Relaxed structures: Hf4NbFe5

In Hf4NbFe5, the spins of the Fe atoms were started parallel, alternating in sign from one plane of Fe to the next, or absent. The atoms, the lattice and the sizes of the moments relaxed in each state.

Hf4NbFe5 (started in P4/mmm), spins alternating (100) planes, relaxed in PBEsol (VASP):
{"group": "Pmmm", "cell": {"a": 3.066, "b": 3.08, "c": 15.456}, "sites": [["Fe", "1h", 0.5, 0.5, 0.5], ["Fe", "2t", 0.5, 0.5, 0.0947], ["Fe", "2t", 0.5, 0.5, 0.2983], ["Hf", "2q", 0, 0, 0.1982], ["Hf", "2q", 0, 0, 0.3993], ["Nb", "1a", 0, 0, 0]]}

Hf4NbFe5 (P4/mmm), spins alternating (110) planes, relaxed in PBEsol (VASP):
{"group": "P4/mmm", "cell": {"a": 3.076, "c": 15.395}, "sites": [["Fe", "1d", 0.5, 0.5, 0.5], ["Fe", "2h", 0.5, 0.5, 0.0943], ["Fe", "2h", 0.5, 0.5, 0.2978], ["Hf", "2g", 0, 0, 0.1979], ["Hf", "2g", 0, 0, 0.3992], ["Nb", "1a", 0, 0, 0]]}

Hf4NbFe5 (P4/mmm), no spin, relaxed in PBEsol (VASP):
{"group": "P4/mmm", "cell": {"a": 3.078, "c": 15.361}, "sites": [["Fe", "1d", 0.5, 0.5, 0.5], ["Fe", "2h", 0.5, 0.5, 0.0943], ["Fe", "2h", 0.5, 0.5, 0.2977], ["Hf", "2g", 0, 0, 0.1978], ["Hf", "2g", 0, 0, 0.3991], ["Nb", "1a", 0, 0, 0]]}
